Relaxed structures: LaYO3

Biaxial strain was applied to LaYO3 in the (0001) plane. Positive strain is tensile. The atoms and the rest of the lattice relaxed, so that the only stress is the imposed one.

LaYO3 (P3m1), +1% biaxial strain in the (0001) plane, relaxed in PBEsol (VASP):
{"group": "P3m1", "cell": {"a": 3.817, "c": 5.841}, "sites": [["La", "1b", "1/3", "2/3", 0.7689], ["O", "1a", 0, 0, 0.6354], ["O", "1b", "1/3", "2/3", 0.3339], ["O", "1c", "2/3", "1/3", 0.0013], ["Y", "1a", 0, 0, 0.2605]]}

LaYO3 (P3m1), +2% biaxial strain in the (0001) plane, relaxed in PBEsol (VASP):
{"group": "P3m1", "cell": {"a": 3.855, "c": 5.77}, "sites": [["La", "1b", "1/3", "2/3", 0.7696], ["O", "1a", 0, 0, 0.6375], ["O", "1b", "1/3", "2/3", 0.3319], ["O", "1c", "2/3", "1/3", 0.0007], ["Y", "1a", 0, 0, 0.2603]]}

LaYO3 (P3m1), +3% biaxial strain in the (0001) plane, relaxed in PBEsol (VASP):
{"group": "P3m1", "cell": {"a": 3.893, "c": 5.697}, "sites": [["La", "1b", "1/3", "2/3", 0.7703], ["O", "1a", 0, 0, 0.6397], ["O", "1b", "1/3", "2/3", 0.3299], ["O", "1c", "2/3", "1/3", 0.0003], ["Y", "1a", 0, 0, 0.2597]]}

LaYO3 (P3m1), +3% biaxial strain in the (0001) plane, other dimensions held, relaxed in PBEsol (VASP):
{"group": "P3m1", "cell": {"a": 3.893, "c": 5.912}, "sites": [["La", "1b", "1/3", "2/3", 0.7684], ["O", "1a", 0, 0, 0.6356], ["O", "1b", "1/3", "2/3", 0.3338], ["O", "1c", "2/3", "1/3", 0.9969], ["Y", "1a", 0, 0, 0.2653]]}
